Relaxed structures: W3VS6Se2

One point defect at a time was put into W3VS6Se2: S-on-Se antisite; Se-on-W antisite (next to 6 S). The perfect cell has 24 atoms. Its lattice was held, and the atoms relaxed.

A neutral S-on-Se antisite in W3VS6Se2 (Imm2), 24-atom cell, relaxed in r2SCAN+D3(BJ):
24
Lattice="3.2033 0 -5.5461 -3.2033 0 -5.5461 -1.6017 12.4051 -2.773" pbc="T T T"
S -1.602 10.909 -12.004
S -1.601 4.655 -10.154
Se -1.6 7.894 -10.149
S -3.204 10.924 -9.293
S 0 10.925 -9.293
S 0 1.512 -9.229
W 0 6.181 -9.212
V 0 0.006 -7.387
Se -3.203 4.464 -7.374
S 0 4.627 -7.375
S -3.203 7.701 -7.379
S 0 7.731 -7.381
S -1.599 1.495 -6.52
S 1.599 1.495 -6.52
W -1.589 6.181 -6.461
W 1.589 6.181 -6.461
S -1.602 10.91 -6.458
W -1.603 0.008 -4.657
W 1.603 0.008 -4.657
S -1.602 4.655 -4.608
Se -1.603 7.894 -4.603
S 0 1.508 -3.685
W 0 6.18 -3.681
V 0 0.008 -1.84

A neutral S-on-Se antisite in W3VS6Se2 (Imm2), 24-atom cell, relaxed in rVV10:
24
Lattice="3.2518 0 -5.63 -3.2518 0 -5.63 -1.6259 12.511 -2.815" pbc="T T T"
S -1.626 10.99 -12.19
S -1.625 4.685 -10.305
Se -1.624 7.982 -10.3
S 0 1.537 -9.372
S -3.252 11.01 -9.435
S 0 11.011 -9.435
W 0 6.232 -9.349
V 0 0.006 -7.506
Se -3.252 4.48 -7.483
S 0 4.655 -7.484
S -3.252 7.774 -7.487
S 0 7.806 -7.491
S -1.624 1.515 -6.62
S 1.623 1.515 -6.62
W -1.612 6.233 -6.557
W 1.613 6.233 -6.557
S -1.626 10.991 -6.559
W -1.628 0.008 -4.726
W 1.627 0.008 -4.726
S -1.626 4.685 -4.675
Se -1.628 7.982 -4.67
S 0 1.533 -3.745
W 0 6.232 -3.734
V 0 0.008 -1.875

A neutral Se-on-W antisite (next to 6 S) in W3VS6Se2 (Imm2), 24-atom cell, relaxed in r2SCAN+D3(BJ):
24
Lattice="3.2033 0 -5.5461 -3.2033 0 -5.5461 -1.6017 12.4051 -2.773" pbc="T T T"
S -1.74 10.884 -11.943
S -1.622 4.681 -10.13
Se -1.62 7.926 -10.126
S -3.267 10.866 -9.362
S -0.02 10.949 -9.261
S -0.138 1.531 -9.17
W -0.022 6.206 -9.202
V -0.091 0.005 -7.424
Se -3.225 4.496 -7.35
Se -0.019 4.489 -7.353
S -3.224 7.732 -7.356
S -0.02 7.733 -7.357
S -1.665 1.549 -6.589
S 1.582 1.466 -6.488
W -1.62 6.207 -6.431
W 1.579 6.209 -6.428
S -1.59 10.819 -6.323
Se -1.134 0.005 -4.946
S -1.622 4.683 -4.583
Se -1.623 7.919 -4.577
W 1.537 0.005 -4.534
W -0.018 6.207 -3.658
S 0.012 1.596 -3.55
V 0.013 0.005 -1.888

A neutral Se-on-W antisite (next to 6 S) in W3VS6Se2 (Imm2), 24-atom cell, relaxed in rVV10:
24
Lattice="3.2518 0 -5.63 -3.2518 0 -5.63 -1.6259 12.511 -2.815" pbc="T T T"
S -1.763 10.971 -12.127
S -1.648 4.713 -10.28
Se -1.645 8.015 -10.275
S -3.319 10.946 -9.515
S -0.021 11.033 -9.404
S -0.137 1.55 -9.312
W -0.024 6.257 -9.336
V -0.089 0.005 -7.538
Se -3.276 4.514 -7.456
Se -0.019 4.506 -7.46
S -3.274 7.807 -7.463
S -0.022 7.808 -7.465
S -1.693 1.575 -6.7
S 1.605 1.488 -6.589
W -1.645 6.261 -6.524
W 1.602 6.263 -6.521
S -1.604 10.892 -6.416
Se -1.158 0.005 -5.027
W 1.561 0.005 -4.609
S -1.648 4.714 -4.648
Se -1.65 8.007 -4.641
W -0.019 6.26 -3.709
S 0.022 1.629 -3.601
V 0.009 0.005 -1.925
